Crystal record: CrSbO4 (Cmcm)

This crystal was derived from CrVO4 (Cmcm) by replacing V by Sb.

r2SCAN: meta-GGA DFT (VASP), gave the structure
HSE06: hybrid DFT (VASP), at the r2SCAN geometry
PBEsol: plane-wave DFT (VASP), relaxed for itself

Computing times, on virtual CPUs of a shared server
Method | k-points | One run
r2SCAN (VASP) | 6×6×5 | not given
r2SCAN (GPAW) | 6×6×5 | 6.7 min on 8 CPUs
PBEsol (VASP) | 6×6×5 | not given
SCAN (VASP) | 6×6×5 | not given
HSE06 (VASP) | 3×3×3 | not given
One run is the wall time to compute the 12-atom cell from scratch, at fixed geometry with those k-points, plus any analysis of its bands, orbitals and charges, which differs between methods.

The HSE06 k-mesh misses a band edge, which was reached by a step of 0.15 eV along the r2SCAN bands. Bulk CrSbO4 was computed with parallel spins. At its relaxed geometry under PBEsol, one antiparallel start ends about 35 meV per magnetic atom lower, so the moment, gap and stability given are not the ground state's.

data_CrSbO4
_symmetry_space_group_name_H-M 'Cmcm'
_symmetry_Int_Tables_number 63
_cell_length_a 5.482
_cell_length_b 8.81
_cell_length_c 6.067
_cell_angle_alpha 90
_cell_angle_beta 90
_cell_angle_gamma 90
loop_
_atom_site_label
_atom_site_fract_x
_atom_site_fract_y
_atom_site_fract_z
O1 0.2418 0.0112 0.25
O2 0 0.2206 0.0056
Sb1 0 0.6617 0.25
Cr1 0 0 0

Cr has 6 O at 1.94 to 2.02 Å; Sb has 4 O at 1.87 to 1.94 Å.

Property | r2SCAN | HSE06 | PBEsol
Band gap (eV) | 1.01 | 2.65 | 0.00
Formation energy (eV/atom) | −1.696 | n/a | −1.469
Spin moment per atom (μB) | 0.50 | 0.50 | 0.48
Volume per atom (Å³) | 12.21 | n/a | 12.02
Harmonic-mean hole mass (m_e) | 1.89 | n/a | n/a

In r2SCAN the valence edge is mainly Cr d and O p; the conduction edge is mainly O p and Sb s.

A sample of this composition has been made, with a cell that fits P42/mnm (quoted by Hiroi, 2015).

At 0 K, the machine-learned potential PET-OMat-S+D3(BJ) finds no imaginary vibration in a supercell of 48 atoms.